Relaxed structures: Nb2CuZn3

In Nb2CuZn3, one Zn atom in 18 was replaced by Li or Al. All runs used one cell of 36 atoms, in which the atoms and the lattice relaxed.

Nb2CuZn3 (P63/mmc), relaxed in HSE06:
{"group": "P6_3/mmc", "cell": {"a": 5.076, "c": 7.901}, "sites": [["Cu", "2a", 0, 0, 0], ["Nb", "4f", "1/3", "2/3", 0.0691], ["Zn", "6h", 0.1705, 0.341, 0.75]]}

Li substituting for Zn in Nb2CuZn3 (P63/mmc), 1 in 18, relaxed in r2SCAN:
{"group": "C2", "cell": {"a": 15.11, "b": 8.676, "c": 9.384, "beta": 122.46}, "sites": [["Cu", "4c", 0.0828, 0.0829, 0.2509], ["Cu", "4c", 0.0833, 0.585, 0.7498], ["Cu", "4c", 0.2491, 0.083, 0.7497], ["Li", "2b", 0, 0.7473, 0.5], ["Nb", "4c", 0.0604, 0.2494, 0.6812], ["Nb", "4c", 0.0605, 0.4178, 0.1835], ["Nb", "4c", 0.1061, 0.9165, 0.8182], ["Nb", "4c", 0.1083, 0.7507, 0.3163], ["Nb", "4c", 0.2283, 0.9182, 0.1828], ["Nb", "4c", 0.2308, 0.7509, 0.6838], ["Zn", "2a", 0, 0.9137, 0], ["Zn", "4c", 0.0809, 0.9911, 0.5002], ["Zn", "4c", 0.0816, 0.6686, 0.9994], ["Zn", "4c", 0.0845, 0.1686, 0.9996], ["Zn", "4c", 0.0847, 0.5024, 0.5], ["Zn", "4c", 0.1652, 0.2535, 0.5003], ["Zn", "4c", 0.1663, 0.4134, 0.9996], ["Zn", "4c", 0.2482, 0.1688, 0.0002], ["Zn", "4c", 0.2483, 0.4987, 0.4998]]}

Li substituting for Zn in Nb2CuZn3 (P63/mmc), 1 in 18, relaxed in PBEsol:
{"group": "C2", "cell": {"a": 15.026, "b": 8.626, "c": 9.312, "beta": 122.54}, "sites": [["Cu", "4c", 0.0828, 0.0828, 0.2509], ["Cu", "4c", 0.0832, 0.5856, 0.7496], ["Cu", "4c", 0.249, 0.0829, 0.7496], ["Li", "2b", 0, 0.7479, 0.5], ["Nb", "4c", 0.0601, 0.2493, 0.6801], ["Nb", "4c", 0.0603, 0.4177, 0.1825], ["Nb", "4c", 0.1065, 0.9164, 0.8193], ["Nb", "4c", 0.1085, 0.7506, 0.3177], ["Nb", "4c", 0.2278, 0.918, 0.1816], ["Nb", "4c", 0.2301, 0.7508, 0.6825], ["Zn", "2a", 0, 0.9133, 0], ["Zn", "4c", 0.0807, 0.9905, 0.5002], ["Zn", "4c", 0.0815, 0.6687, 0.9995], ["Zn", "4c", 0.0847, 0.1688, 0.9997], ["Zn", "4c", 0.0849, 0.5025, 0.5001], ["Zn", "4c", 0.1651, 0.2539, 0.5003], ["Zn", "4c", 0.1662, 0.4132, 0.9993], ["Zn", "4c", 0.2481, 0.169, 0.0002], ["Zn", "4c", 0.2481, 0.4985, 0.4999]]}

Li substituting for Zn in Nb2CuZn3 (P63/mmc), 1 in 18, relaxed in HSE06:
{"group": "C2", "cell": {"a": 15.28, "b": 8.761, "c": 9.392, "beta": 122.83}, "sites": [["Cu", "4c", 0.0828, 0.9163, 0.7511], ["Cu", "4c", 0.0832, 0.4181, 0.2496], ["Cu", "4c", 0.2489, 0.9167, 0.2497], ["Li", "2a", 0, 0.5797, 0], ["Nb", "4c", 0.0597, 0.0828, 0.1791], ["Nb", "4c", 0.06, 0.2515, 0.6818], ["Nb", "4c", 0.1069, 0.7502, 0.3203], ["Nb", "4c", 0.1098, 0.5836, 0.8183], ["Nb", "4c", 0.2275, 0.752, 0.6806], ["Nb", "4c", 0.2309, 0.584, 0.1816], ["Zn", "2b", 0, 0.7467, 0.5], ["Zn", "4c", 0.0806, 0.8232, 0.0004], ["Zn", "4c", 0.0813, 0.5025, 0.499], ["Zn", "4c", 0.0847, 0.0024, 0.4995], ["Zn", "4c", 0.0853, 0.3355, 0.0001], ["Zn", "4c", 0.1651, 0.0875, 0.0004], ["Zn", "4c", 0.1664, 0.2463, 0.5], ["Zn", "4c", 0.2481, 0.0027, 0.5007], ["Zn", "4c", 0.2483, 0.3316, 0.9998]]}

Al substituting for Zn in Nb2CuZn3 (P63/mmc), 1 in 18, relaxed in r2SCAN:
{"group": "C2", "cell": {"a": 15.093, "b": 8.726, "c": 9.373, "beta": 122.46}, "sites": [["Al", "2b", 0, 0.7536, 0.5], ["Cu", "4c", 0.0831, 0.5828, 0.7493], ["Cu", "4c", 0.0836, 0.0838, 0.2497], ["Cu", "4c", 0.2496, 0.5835, 0.2497], ["Nb", "4c", 0.0606, 0.4166, 0.1818], ["Nb", "4c", 0.061, 0.2499, 0.6828], ["Nb", "4c", 0.1055, 0.7505, 0.3181], ["Nb", "4c", 0.1062, 0.9164, 0.8186], ["Nb", "4c", 0.2266, 0.7504, 0.6817], ["Nb", "4c", 0.2274, 0.9166, 0.1823], ["Zn", "2a", 0, 0.9133, 0], ["Zn", "4c", 0.0815, 0.6682, 0.9999], ["Zn", "4c", 0.0818, 0.0005, 0.5], ["Zn", "4c", 0.0851, 0.1683, 0.9999], ["Zn", "4c", 0.0854, 0.496, 0.4999], ["Zn", "4c", 0.1667, 0.4131, 0.0003], ["Zn", "4c", 0.1671, 0.2532, 0.5], ["Zn", "4c", 0.2483, 0.4984, 0.5], ["Zn", "4c", 0.2484, 0.1682, 0]]}

Al substituting for Zn in Nb2CuZn3 (P63/mmc), 1 in 18, relaxed in PBEsol:
{"group": "C2", "cell": {"a": 15.011, "b": 8.677, "c": 9.306, "beta": 122.53}, "sites": [["Al", "2b", 0, 0.7537, 0.5], ["Cu", "4c", 0.0831, 0.5827, 0.7493], ["Cu", "4c", 0.0836, 0.0838, 0.2497], ["Cu", "4c", 0.2495, 0.5835, 0.2496], ["Nb", "4c", 0.0603, 0.4166, 0.1809], ["Nb", "4c", 0.0607, 0.2499, 0.6819], ["Nb", "4c", 0.106, 0.7506, 0.3189], ["Nb", "4c", 0.1065, 0.9164, 0.8196], ["Nb", "4c", 0.2266, 0.7505, 0.681], ["Nb", "4c", 0.2271, 0.9166, 0.1812], ["Zn", "2a", 0, 0.913, 0], ["Zn", "4c", 0.0814, 0.6684, 0.9998], ["Zn", "4c", 0.0817, 0.0004, 0.5], ["Zn", "4c", 0.0852, 0.1685, 0.9999], ["Zn", "4c", 0.0855, 0.4958, 0.4999], ["Zn", "4c", 0.1667, 0.4128, 0.0003], ["Zn", "4c", 0.1671, 0.2535, 0.5001], ["Zn", "4c", 0.2481, 0.4983, 0.5], ["Zn", "4c", 0.2483, 0.1684, 0]]}

Al substituting for Zn in Nb2CuZn3 (P63/mmc), 1 in 18, relaxed in HSE06:
{"group": "C2", "cell": {"a": 15.217, "b": 8.803, "c": 9.389, "beta": 122.7}, "sites": [["Al", "2b", 0, 0.7546, 0.5], ["Cu", "4c", 0.083, 0.5833, 0.749], ["Cu", "4c", 0.0836, 0.0839, 0.2497], ["Cu", "4c", 0.2496, 0.5834, 0.2498], ["Nb", "4c", 0.0599, 0.4166, 0.1802], ["Nb", "4c", 0.0606, 0.2501, 0.6813], ["Nb", "4c", 0.1054, 0.7504, 0.3196], ["Nb", "4c", 0.1064, 0.9158, 0.8193], ["Nb", "4c", 0.2254, 0.7504, 0.6801], ["Nb", "4c", 0.2272, 0.9166, 0.1811], ["Zn", "2a", 0, 0.9129, 0], ["Zn", "4c", 0.0814, 0.6684, 0.0001], ["Zn", "4c", 0.0815, 0.0005, 0.4999], ["Zn", "4c", 0.0854, 0.1684, 0], ["Zn", "4c", 0.0855, 0.4957, 0.4999], ["Zn", "4c", 0.1667, 0.4127, 0.0002], ["Zn", "4c", 0.1673, 0.2537, 0.4999], ["Zn", "4c", 0.248, 0.4982, 0.5], ["Zn", "4c", 0.2481, 0.1683, 0.9999]]}
